Relaxed structures: NaNiO2

Films of NaNiO2 with (010) faces were cut to different thicknesses. Each has the bulk's composition, and bare surfaces. Indices refer to the conventional cell of the ordered crystal (P21/c). The in-plane lattice was held at the bulk's, and all atoms relaxed.

NaNiO2 (P21/c), spin-polarized, relaxed in r2SCAN:
{"group": "P2_1/c", "cell": {"a": 5.418, "b": 3.003, "c": 5.004, "beta": 106.43}, "sites": [["Na", "2a", 0, 0, 0], ["Ni", "2d", 0.5, 0, 0.5], ["O", "4e", 0.3066, 0.0455, 0.7623]]}

The (010) surface of NaNiO2 (P21/c), 4.5 Å film, spin-polarized, relaxed in r2SCAN:
12
Lattice="5.0042 0.008 0 -1.5407 5.1942 0 0 0 16.2826" pbc="T T F"
Na 0 0 6.451
O 3.299 1.657 6.764
O 0.164 3.545 6.764
Ni 1.732 2.601 6.853
Na 2.502 0.004 8.141
O 0.742 1.51 8.141
Ni -0.77 2.597 8.141
O 2.721 3.693 8.141
Ni 1.732 2.601 9.429
O 3.299 1.657 9.519
O 0.164 3.545 9.519
Na 0 0 9.832

The (010) surface of NaNiO2 (P21/c), 4.5 Å film, spin-polarized, relaxed in PBEsol:
12
Lattice="5.0271 -0.0002 0 -1.5563 5.1656 0 0 0 16.2826" pbc="T T F"
Na 0 0 6.403
O 3.278 1.671 6.772
O 0.193 3.494 6.772
Ni 1.735 2.583 6.888
Na 2.514 0 8.141
O 0.708 1.457 8.141
Ni -0.778 2.583 8.141
O 2.763 3.708 8.141
Ni 1.736 2.583 9.394
O 3.278 1.671 9.511
O 0.193 3.494 9.511
Na 0 0 9.88

The (010) surface of NaNiO2 (P21/c), 6.0 Å film, spin-polarized, relaxed in r2SCAN:
16
Lattice="5.0042 0.008 0 -1.5407 5.1942 0 0 0 17.7874" pbc="T T F"
Na 0 0 6.475
O 3.353 1.641 6.775
O 0.111 3.561 6.775
Ni 1.732 2.601 6.855
Na 2.502 0.004 8.091
Ni -0.77 2.597 8.113
O 0.781 1.565 8.222
O 2.682 3.637 8.222
O 3.283 1.569 9.565
O 0.18 3.633 9.565
Na 0 0 9.696
Ni 1.732 2.601 9.675
Ni -0.77 2.597 10.932
O 0.851 1.637 11.012
O 2.613 3.565 11.012
Na 2.502 0.004 11.312

The (010) surface of NaNiO2 (P21/c), 6.0 Å film, spin-polarized, relaxed in PBEsol:
16
Lattice="5.0271 -0.0002 0 -1.5563 5.1656 0 0 0 17.7874" pbc="T T F"
Na 0 0 6.418
O 3.325 1.656 6.746
O 0.146 3.509 6.746
Ni 1.735 2.583 6.867
Na 2.514 0 8.068
Ni -0.778 2.583 8.105
O 0.773 1.554 8.222
O 2.698 3.611 8.222
O 3.287 1.554 9.566
O 0.184 3.611 9.566
Na 0 0 9.72
Ni 1.735 2.583 9.682
Ni -0.778 2.583 10.92
O 0.811 1.657 11.042
O 2.66 3.509 11.042
Na 2.514 0 11.369

The (010) surface of NaNiO2 (P21/c), 7.5 Å film, spin-polarized, relaxed in r2SCAN:
20
Lattice="5.0042 0.008 0 -1.5407 5.1942 0 0 0 19.2923" pbc="T T F"
Na 0 0 6.471
O 3.325 1.643 6.827
O 0.139 3.56 6.827
Ni 1.732 2.601 6.909
Na 2.502 0.004 8.146
O 0.749 1.51 8.139
O 2.714 3.692 8.139
Ni -0.77 2.597 8.153
Na 0 0 9.646
O 3.417 1.632 9.646
Ni 1.732 2.601 9.646
O 0.047 3.57 9.646
Na 2.502 0.004 11.146
Ni -0.77 2.597 11.14
O 0.749 1.51 11.154
O 2.714 3.692 11.154
Ni 1.732 2.601 12.383
O 3.325 1.643 12.466
O 0.139 3.56 12.466
Na 0 0 12.821

The (010) surface of NaNiO2 (P21/c), 7.5 Å film, spin-polarized, relaxed in PBEsol:
20
Lattice="5.0271 -0.0002 0 -1.5563 5.1656 0 0 0 19.2923" pbc="T T F"
Na 0 0 6.422
O 3.314 1.654 6.796
O 0.157 3.512 6.796
Ni 1.735 2.583 6.898
Na 2.514 0 8.12
Ni -0.778 2.583 8.145
O 0.749 1.511 8.151
O 2.721 3.655 8.151
Na 0 0 9.646
O 3.393 1.633 9.646
Ni 1.735 2.583 9.646
O 0.078 3.532 9.646
O 0.749 1.511 11.142
Ni -0.778 2.583 11.148
O 2.721 3.655 11.142
Na 2.514 0 11.172
Ni 1.735 2.583 12.394
O 3.314 1.654 12.496
O 0.156 3.512 12.496
Na 0 0 12.871

The (010) surface of NaNiO2 (P21/c), 9.0 Å film, spin-polarized, relaxed in r2SCAN:
24
Lattice="5.0042 0.008 0 -1.5407 5.1942 0 0 0 20.7972" pbc="T T F"
Na 3.46 5.201 6.47
O 3.347 1.644 6.799
O 0.111 3.558 6.795
Ni 1.73 2.601 6.867
Na 2.501 0.005 8.087
Ni -0.769 2.597 8.132
O 0.761 1.526 8.187
O 2.693 3.667 8.204
O 3.338 1.625 9.616
O 0.138 3.585 9.599
Na 0.003 0 9.673
Ni 1.735 2.604 9.656
Na 2.505 0.004 11.124
Ni -0.767 2.6 11.141
O 0.836 1.621 11.181
O 2.64 3.589 11.198
O 3.263 1.53 12.61
O 0.191 3.663 12.593
Na -0.001 0.001 12.71
Ni 1.733 2.601 12.665
Ni 4.232 2.605 13.93
O 0.845 1.64 13.998
O 2.613 3.563 14.002
Na 0.958 5.197 14.328

The (010) surface of NaNiO2 (P21/c), 9.0 Å film, spin-polarized, relaxed in PBEsol:
24
Lattice="5.0271 -0.0002 0 -1.5563 5.1656 0 0 0 20.7972" pbc="T T F"
Na 3.47 5.165 6.419
O 3.317 1.662 6.771
O 0.152 3.504 6.769
Ni 1.734 2.583 6.884
Na 2.513 0.001 8.075
Ni -0.778 2.583 8.129
O 0.759 1.519 8.172
O 2.708 3.642 8.179
O 3.358 1.618 9.604
O 0.118 3.551 9.598
Na 0.001 0 9.681
Ni 1.737 2.584 9.66
Na 2.515 0 11.116
Ni -0.777 2.584 11.137
O 0.844 1.618 11.193
O 2.632 3.55 11.2
O 3.272 1.519 12.625
O 0.194 3.642 12.618
Na 0 0.001 12.722
Ni 1.736 2.583 12.668
Ni 4.248 2.583 13.913
O 0.803 1.662 14.026
O 2.666 3.504 14.028
Na 0.956 5.165 14.379
